Relaxed structures: Mo3Al

Shear strain was applied to Mo3Al between [010] and [001]. The strain is the decrease of the right angle between them, in hundredths of a radian. Indices refer to the conventional cell of the ordered crystal (Immm). On the cubic axes of the simpler crystal in which Al and Mo aren't told apart, [001] is of the type <110> and [010] is of the type <110>. Only the atoms relaxed in the strained cells.

Mo3Al (Immm), relaxed in WC (Quantum ESPRESSO):
{"group": "Immm", "cell": {"a": 3.158, "b": 4.381, "c": 8.771}, "sites": [["Al", "2d", 0, 0.5, 0], ["Mo", "2b", 0, 0.5, 0.5], ["Mo", "4i", 0, 0, 0.2391]]}

Mo3Al (Immm), +1.5% shear strain between [010] and [001], relaxed in r2SCAN (VASP):
{"group": "C2/m", "cell": {"a": 9.777, "b": 3.177, "c": 4.409, "beta": 115.94}, "sites": [["Al", "2c", 0, 0, 0.5], ["Mo", "2b", 0, 0.5, 0], ["Mo", "4i", 0.2393, 0, 0.2401]]}

Mo3Al (Immm), +1.5% shear strain between [010] and [001], relaxed in PBE (VASP):
{"group": "C2/m", "cell": {"a": 9.821, "b": 3.186, "c": 4.42, "beta": 115.88}, "sites": [["Al", "2c", 0, 0, 0.5], ["Mo", "2b", 0, 0.5, 0], ["Mo", "4i", 0.2393, 0, 0.24]]}

Mo3Al (Immm), +1.5% shear strain between [010] and [001], relaxed in LDA (CP2K):
{"group": "C2/m", "cell": {"a": 9.663, "b": 3.137, "c": 4.338, "beta": 115.81}, "sites": [["Al", "2c", 0, 0, 0.5], ["Mo", "2b", 0, 0.5, 0], ["Mo", "4i", 0.2394, 0, 0.2401]]}

Mo3Al (Immm), +3% shear strain between [010] and [001], relaxed in r2SCAN (VASP):
{"group": "C2/m", "cell": {"a": 9.718, "b": 3.177, "c": 4.41, "beta": 115.25}, "sites": [["Al", "2c", 0, 0, 0.5], ["Mo", "2b", 0, 0.5, 0], ["Mo", "4i", 0.2394, 0, 0.2409]]}

Mo3Al (Immm), +3% shear strain between [010] and [001], relaxed in PBE (VASP):
{"group": "C2/m", "cell": {"a": 9.762, "b": 3.186, "c": 4.42, "beta": 115.19}, "sites": [["Al", "2c", 0, 0, 0.5], ["Mo", "2b", 0, 0.5, 0], ["Mo", "4i", 0.2393, 0, 0.2407]]}

Mo3Al (Immm), +3% shear strain between [010] and [001], relaxed in LDA (CP2K):
{"group": "C2/m", "cell": {"a": 9.605, "b": 3.137, "c": 4.339, "beta": 115.12}, "sites": [["Al", "2c", 0, 0, 0.5], ["Mo", "2b", 0, 0.5, 0], ["Mo", "4i", 0.2395, 0, 0.2409]]}

Mo3Al (Immm), +4.5% shear strain between [010] and [001], relaxed in r2SCAN (VASP):
{"group": "C2/m", "cell": {"a": 9.66, "b": 3.177, "c": 4.41, "beta": 114.56}, "sites": [["Al", "2c", 0, 0, 0.5], ["Mo", "2b", 0, 0.5, 0], ["Mo", "4i", 0.2396, 0, 0.2418]]}

Mo3Al (Immm), +4.5% shear strain between [010] and [001], relaxed in PBE (VASP):
{"group": "C2/m", "cell": {"a": 9.703, "b": 3.186, "c": 4.421, "beta": 114.5}, "sites": [["Al", "2c", 0, 0, 0.5], ["Mo", "2b", 0, 0.5, 0], ["Mo", "4i", 0.2394, 0, 0.2416]]}

Mo3Al (Immm), +4.5% shear strain between [010] and [001], relaxed in WC (Quantum ESPRESSO):
{"group": "C2/m", "cell": {"a": 9.629, "b": 3.158, "c": 4.382, "beta": 114.46}, "sites": [["Al", "2c", 0, 0, 0.5], ["Mo", "2b", 0, 0.5, 0], ["Mo", "4i", 0.2393, 0, 0.2414]]}

Mo3Al (Immm), +4.5% shear strain between [010] and [001], relaxed in LDA (CP2K):
{"group": "C2/m", "cell": {"a": 9.547, "b": 3.137, "c": 4.339, "beta": 114.42}, "sites": [["Al", "2c", 0, 0, 0.5], ["Mo", "2b", 0, 0.5, 0], ["Mo", "4i", 0.2396, 0, 0.2418]]}
